Tetragonal HoV4Si8 from first principles

The starting structure is that of CeMn4Al8 (I4/mmm), with Ce replaced by Ho, Mn replaced by V, and Al replaced by Si.

Method
VASP relaxed the atoms and the lattice in PBE, with PBE PAW potentials (Si, V_pv, Ho_3), a 520 eV cutoff, Gaussian smearing of 0.1 eV and 6×6×6 k-points along the computed cell's own vectors. The spins are collinear and spin–orbit coupling is left out, so no moment has an orbital part. An atom's moment is the part within a sphere round it, so the atoms' moments needn't add up to the cell's.

Computing times, on virtual CPUs of a shared server
Method | k-points | Work | Runs | Total CPU time
PBE (VASP) | 6×6×6 | 1 cell of 13 atoms, relaxed | 6 | 3.4 h
A total includes any relaxation, mostly from another method's geometry, and further runs for band edges, spin states, other properties or references, whose cells and meshes can differ.

The 4f electrons of Ho are frozen in the core, as in Ho³⁺, so no computed moment includes theirs. By Hund's rules the free ion has 10 μB, from spin and orbit together, and a crystal's field can lower that. The PBE formation energy is against the pure elements, each relaxed by the same method, and has no fitted corrections. In a test on known compounds, such values lay typically 0.05 eV per atom from measured enthalpies, and over 0.18 in one case of ten. It doesn't show whether the crystal is stable against other compounds.

Structure
The crystal is tetragonal (I4/mmm). Its 13-atom cell in POSCAR format:
HoV4Si8
1.0
-4.2785 4.2785 2.534
4.2785 -4.2785 2.534
4.2785 4.2785 -2.534
Si V Ho
8 4 1
Direct
0.648 0 0.648
0 0.352 0.352
0 0.648 0.648
0.352 0 0.352
0.7065 0.5 0.2065
0.5 0.2935 0.7935
0.5 0.7065 0.2065
0.2935 0.5 0.7935
0.5 0 0
0 0.5 0
0.5 0.5 0.5
0 0 0.5
0 0 0

Spin moments in μB, without the 4f electrons of Ho, in the same order of atoms:
PBE: 0.00 0.00 0.00 0.00 0.00 0.00 0.00 0.00 0.00 0.00 0.00 0.00 0.00

Results
Property | Method and value
Net spin moment of the 13-atom cell, without the 4f electrons of Ho | PBE gives 0.00 μB
Formation energy | PBE gives −0.340 eV/atom
Volume | PBE gives 14.27 Å³ per atom

In PBE the state given has no atom with a moment of 0.1 μB or more, and no gap or one of under 0.1 eV. Its spins started with sizes of 2.5 μB on V. The crystal was first relaxed from a start with parallel spins, and two other patterns of signs were then tried at that geometry. Both ended with much the same moments as the first. An order that wasn't tried may lie lower. The relaxation kept the symmetry of the atoms and their starting spins. Any distortions of under 0.02 Å were then averaged out.